Computed properties of Li3NbTe4 (P-43m)

Li3NbTe4 was derived from Li3NbS4 (P-43m) by replacing S by Te.

GPAW relaxed the cell in PBEsol, with GPAW's PBE PAW data sets, plane waves to 450 eV, Gaussian smearing of 0.02 eV. That geometry also served for the hybrid HSE06@PBE (GPAW). A copy was also relaxed with the machine-learned potential PET-OMAD-S.

Computing times, on virtual CPUs of a shared server
Method | k-points | One run
PBEsol (GPAW) | 4×4×4 | 22 s on 2 CPUs
TPSS (VASP) | 4×4×4 | not given
HSE06@PBE (GPAW) | 2×2×2 | 22 s on 2 CPUs
PET-OMAD-S | n/a | under 1 s on 1 CPU
One run is the wall time to compute the 8-atom cell from scratch, at fixed geometry with those k-points, plus any analysis of its bands, orbitals and charges, which differs between methods.

Spin-orbit coupling is left out of the properties listed below, though the crystal holds Te.

The crystal is cubic (P-43m). Its primitive cell in JSON:
{"lattice_angstrom": [[6.525, 0.0, 0.0], [0.0, 6.525, 0.0], [0.0, 0.0, 6.525]], "species": ["Li", "Li", "Li", "Te", "Te", "Te", "Te", "Nb"], "fractional": [[0.0, 0.0, 0.5], [0.0, 0.5, 0.0], [0.5, 0.0, 0.0], [0.2312, 0.2312, 0.2312], [0.2312, 0.7688, 0.7688], [0.7688, 0.2312, 0.7688], [0.7688, 0.7688, 0.2312], [0.0, 0.0, 0.0]]}

At 0 K, PBEsol finds no imaginary vibration at the zone centre, though PET-OMAD-S finds almost no stiffness against one strain.

Method | Band gap (eV) | Formation energy (eV/atom) | Volume per atom (Å³) | Bulk modulus (GPa)
PBEsol | 1.43 | −0.594 | 34.73 | 8
HSE06@PBE | 2.40 | n/a | n/a | n/a
PET-OMAD-S | n/a | −0.602 | 34.11 | n/a

In PBEsol the gap is indirect; the valence edge is mainly Te p; the conduction edge is mainly Nb d. TPSS in the program VASP disagrees on the volume per atom, giving 37.70 Å³. Local-orbital PBE in the program CP2K disagrees on the formation energy, giving −0.753 eV/atom.